Relaxed structures: Ge2SSe

In Ge2SSe at 2 GPa, every Ge atom was replaced by Sn or Pb. Each began in the structure of Ge2SSe, and the atoms and the lattice relaxed at 2 GPa within its symmetry.

Ge2SSe (R-3m), at 2 GPa, relaxed in PBE+SOC (VASP):
{"group": "R-3m", "cell": {"a": 3.887, "c": 19.02}, "sites": [["Ge", "6c", 0, 0, 0.2464], ["S", "3b", 0, 0, 0.5], ["Se", "3a", 0, 0, 0]]}

Sn2SSe (R-3m), at 2 GPa, relaxed in PBE (GPAW):
{"group": "R-3m", "cell": {"a": 4.156, "c": 20.296}, "sites": [["S", "3b", 0, 0, 0.5], ["Se", "3a", 0, 0, 0], ["Sn", "6c", 0, 0, 0.2465]]}

Sn2SSe (R-3m), at 2 GPa, relaxed in PBE+SOC (VASP):
{"group": "R-3m", "cell": {"a": 4.154, "c": 20.317}, "sites": [["S", "3b", 0, 0, 0.5], ["Se", "3a", 0, 0, 0], ["Sn", "6c", 0, 0, 0.2465]]}

Pb2SSe (R-3m), at 2 GPa, relaxed in PBE (GPAW):
{"group": "R-3m", "cell": {"a": 4.263, "c": 20.883}, "sites": [["Pb", "6c", 0, 0, 0.2468], ["S", "3b", 0, 0, 0.5], ["Se", "3a", 0, 0, 0]]}

Pb2SSe (R-3m), at 2 GPa, relaxed in PBE+SOC (VASP):
{"group": "R-3m", "cell": {"a": 4.256, "c": 20.846}, "sites": [["Pb", "6c", 0, 0, 0.2467], ["S", "3b", 0, 0, 0.5], ["Se", "3a", 0, 0, 0]]}
